Relaxed structures: Ba2GaTe4

In Ba2GaTe4, one Te atom in 16 (site 2 of 3) was replaced by P or Bi. All runs used one cell of 28 atoms, in which the atoms and the lattice relaxed.

Ba2GaTe4 (P21/m), relaxed in PBEsol:
{"group": "P2_1/m", "cell": {"a": 7.996, "b": 6.64, "c": 9.74, "beta": 107.69}, "sites": [["Ba", "2e", 0.2283, 0.75, 0.4294], ["Ba", "2e", 0.2573, 0.75, 0.9423], ["Ga", "2e", 0.2414, 0.25, 0.1882], ["Te", "2e", 0.078, 0.25, 0.3807], ["Te", "2e", 0.0958, 0.25, 0.9132], ["Te", "4f", 0.4917, 0.0096, 0.7376]]}

Ba2GaTe4 (P21/m), relaxed in HSE06:
{"group": "P2_1/m", "cell": {"a": 8.203, "b": 6.713, "c": 9.902, "beta": 107.42}, "sites": [["Ba", "2e", 0.229, 0.75, 0.4326], ["Ba", "2e", 0.2544, 0.75, 0.94], ["Ga", "2e", 0.2413, 0.25, 0.1872], ["Te", "2e", 0.0798, 0.25, 0.3765], ["Te", "2e", 0.0964, 0.25, 0.9177], ["Te", "4f", 0.4993, 0.009, 0.7403]]}

P substituting for Te (site 2 of 3) in Ba2GaTe4 (P21/m), 1 in 16, relaxed in r2SCAN:
28
Lattice="-8.1326 6.699 0.0054 -8.1326 -6.699 0.0054 5.1852 0 9.456" pbc="T T T"
Ba -10.438 1.63 0.535
Ba -2.305 1.72 0.53
Te -9.138 -1.675 0.721
Te -9.256 5.024 0.728
Ga -6.728 -5.087 1.806
Ga -6.728 1.737 1.806
Te -4.821 -3.387 2.471
Te -4.821 0.038 2.471
Te -12.966 -0.154 2.561
Te -4.833 3.504 2.555
Te -8.658 1.663 3.533
Te -0.525 1.686 3.528
Ba -7.584 -1.675 4.003
Ba -7.805 5.024 4.219
Ba -3.432 -4.843 5.449
Ba -3.432 1.493 5.449
Te -10.619 -1.675 5.906
P -2.378 -1.675 6.048
Te 1.869 0.179 6.938
Te -6.263 3.17 6.944
Te -6.236 -3.246 6.981
Te -6.236 -0.103 6.981
Ga -4.028 -1.675 7.567
Ga -4.451 5.024 7.611
Te -1.9 -5.047 8.714
Te -1.9 1.697 8.714
Ba -0.626 -1.675 8.842
Ba -8.881 -1.675 8.924

P substituting for Te (site 2 of 3) in Ba2GaTe4 (P21/m), 1 in 16, relaxed in PBEsol:
28
Lattice="-7.9206 6.5558 0.0495 -7.9206 -6.5558 0.0495 4.9988 0 9.29" pbc="T T T"
Ba -2.268 1.672 0.513
Ba -10.189 1.606 0.563
Te -8.929 -1.639 0.776
Te -8.985 4.917 0.826
Ga -6.581 -4.952 1.817
Ga -6.581 1.674 1.817
Te -4.655 -3.235 2.476
Te -4.655 -0.043 2.476
Te -12.592 -0.084 2.635
Te -4.671 3.362 2.586
Te -0.567 1.668 3.504
Te -8.488 1.61 3.553
Ba -7.408 -1.639 3.986
Ba -7.614 4.917 4.147
Ba -3.389 -4.74 5.401
Ba -3.389 1.463 5.401
Te -10.319 -1.639 5.872
P -2.329 -1.639 5.927
Te 1.737 0.146 6.805
Te -6.164 -3.232 6.892
Te -6.164 -0.045 6.892
Te -6.184 3.132 6.855
Ga -3.988 -1.639 7.448
Ga -4.32 4.917 7.549
Te -1.897 -4.94 8.559
Te -1.897 1.662 8.559
Ba -0.682 -1.639 8.71
Ba -8.626 -1.639 8.9

P substituting for Te (site 2 of 3) in Ba2GaTe4 (P21/m), 1 in 16, relaxed in HSE06:
28
Lattice="-8.1739 6.5985 -0.0076 -8.1739 -6.5985 -0.0076 5.2268 0 9.5093" pbc="T T T"
Ba -10.487 1.608 0.526
Ba -2.313 1.691 0.534
Te -9.192 -1.65 0.709
Te -9.287 4.949 0.724
Ga -6.794 -5.014 1.78
Ga -6.794 1.715 1.78
Te -4.86 -3.338 2.463
Te -13.044 -0.148 2.547
Te -4.86 0.039 2.463
Te -4.87 3.447 2.555
Te -8.708 1.632 3.519
Te -0.534 1.668 3.527
Ba -7.598 -1.65 4.026
Ba -7.865 4.949 4.26
Ba -3.435 -4.738 5.458
Ba -3.435 1.438 5.458
Te -10.644 -1.65 5.923
P -2.37 -1.65 6.072
Te -6.247 -3.213 7.016
Te -6.247 -0.087 7.016
Te 1.907 0.157 6.986
Te -6.266 3.142 6.978
Ga -3.997 -1.65 7.612
Ga -4.39 4.949 7.669
Te -1.909 -4.975 8.749
Te -1.909 1.676 8.749
Ba -0.645 -1.65 8.866
Ba -8.903 -1.65 8.95

Bi substituting for Te (site 2 of 3) in Ba2GaTe4 (P21/m), 1 in 16, relaxed in r2SCAN:
28
Lattice="-8.1847 6.8104 0.0424 -8.1847 -6.8104 0.0424 5.1758 0 9.3925" pbc="T T T"
Ba -10.446 1.695 0.609
Ba -2.262 1.71 0.566
Te -9.198 -1.703 0.829
Te -9.275 5.108 0.815
Ga -6.771 -5.024 1.829
Ga -6.771 1.619 1.829
Te -4.837 -3.193 2.532
Te -4.837 -0.212 2.532
Te -13.035 0.111 2.497
Te -4.85 3.294 2.455
Te -8.658 1.719 3.608
Te -0.473 1.686 3.566
Ba -7.768 -1.703 4.09
Ba -7.427 5.108 4.09
Ba -3.596 -5.15 5.409
Ba -3.596 1.744 5.409
Bi -2.461 -1.703 5.652
Te -10.785 -1.703 5.971
Te -6.355 -3.287 7.01
Te -6.355 -0.118 7.01
Te 1.82 0.185 6.959
Te -6.365 3.22 7.001
Ga -4.227 -1.703 7.636
Ga -4.596 5.108 7.652
Te -1.959 -5.05 8.66
Te -1.959 1.645 8.66
Ba -0.682 -1.703 8.825
Ba -8.988 -1.703 8.976

Bi substituting for Te (site 2 of 3) in Ba2GaTe4 (P21/m), 1 in 16, relaxed in PBEsol:
28
Lattice="-7.9813 6.6488 0.0756 -7.9813 -6.6488 0.0756 5.0082 0 9.2207" pbc="T T T"
Ba -10.203 1.657 0.633
Ba -2.222 1.668 0.557
Te -8.979 -1.662 0.895
Te -9.017 4.987 0.888
Ga -6.627 -4.937 1.83
Ga -6.627 1.613 1.83
Te -4.689 3.319 2.448
Te -4.676 -3.203 2.529
Te -4.676 -0.121 2.529
Te -12.67 0.005 2.523
Te -0.508 1.63 3.552
Te -8.489 1.694 3.628
Ba -7.292 4.987 4.026
Ba -7.507 -1.662 4.054
Ba -3.564 -5.031 5.349
Ba -3.564 1.707 5.349
Bi -2.405 -1.662 5.542
Te -10.501 -1.662 5.865
Te 1.677 0.131 6.828
Te -6.253 -3.304 6.912
Te -6.253 -0.021 6.912
Te -6.304 3.193 6.904
Ga -4.176 -1.662 7.519
Ga -4.444 4.987 7.557
Te -1.953 -4.942 8.486
Te -1.953 1.618 8.486
Ba -0.727 -1.662 8.744
Ba -8.76 -1.662 8.834

Bi substituting for Te (site 2 of 3) in Ba2GaTe4 (P21/m), 1 in 16, relaxed in HSE06:
28
Lattice="-8.1648 6.7912 0.0715 -8.1648 -6.7912 0.0715 5.1297 0 9.3784" pbc="T T T"
Ba -10.415 1.686 0.641
Ba -2.251 1.71 0.57
Te -9.144 -1.698 0.84
Te -9.274 5.093 0.84
Ga -6.767 -4.998 1.857
Ga -6.767 1.602 1.857
Te -13.005 0.138 2.543
Te -4.84 3.257 2.472
Te -4.811 -3.156 2.579
Te -4.811 -0.24 2.579
Te -8.642 1.712 3.633
Te -0.477 1.683 3.562
Ba -7.786 -1.698 4.11
Ba -7.371 5.093 4.124
Ba -3.616 -5.147 5.439
Ba -3.616 1.752 5.439
Bi -2.52 -1.698 5.589
Te -10.792 -1.698 6.033
Te -6.388 -3.222 7.041
Te -6.388 -0.173 7.041
Te 1.778 0.216 6.951
Te -6.386 3.18 7.023
Ga -4.202 -1.698 7.644
Ga -4.649 5.093 7.662
Te -1.979 -5.015 8.678
Te -1.979 1.619 8.678
Ba -0.672 -1.698 8.838
Ba -9.03 -1.698 9.038
